W3Mo2N5 (Cm)

The starting structure is that of WN (P-6m2), with 2/5 of the W replaced by Mo in one ordered arrangement.

Structure relaxed by r2SCAN in our DFT code. Relaxed separately: PBEsol (our DFT code) and the machine-learned potential PET-OMAD-S.

Computing times, on virtual CPUs of a shared Intel Xeon (Granite Rapids) server
Method | k-points | One run
r2SCAN (our DFT code) | 12×12×4 | 1.8 min on 4 CPUs
r2SCAN (VASP) | 12×12×4 | not given
PBEsol (our DFT code) | 12×12×4 | 3.6 min on 1 CPU
SCAN (VASP) | 12×12×4 | not given
PET-OMAD-S | n/a | under 1 s on 1 CPU
One run is the wall time to compute the 10-atom cell from scratch, at fixed geometry with those k-points, plus any analysis of its bands, orbitals and charges, which differs between methods.

The density of states is a broadened average over interpolated bands, and can be 20% or more from the value at the Fermi level itself.

The crystal is monoclinic (Cm). Its primitive cell in extended XYZ format, in Å:
10
Lattice="3.7818 -1.4295 0.01 3.7818 1.4295 0.01 -3.3189 0 9.3889" pbc="T T T"
N 3.227 0 8.095
N -2.193 0 6.225
N -0.049 0 4.385
N 2.084 0 2.568
N 4.314 0 0.676
Mo -2.224 0 8.473
Mo 6.493 0 0.942
W -0.046 0 6.593
W 2.109 0 4.699
W 4.281 0 2.813

Method | Formation energy (eV/atom) | Bulk modulus (GPa) | Density of states within 0.4 eV of E_F (states/eV per atom)
r2SCAN | −0.272 | n/a | 0.52
PBEsol | −0.381 | n/a | 0.52
PET-OMAD-S | −0.399 | 346 | n/a

At 0 K, PBEsol finds no imaginary vibration at the zone centre.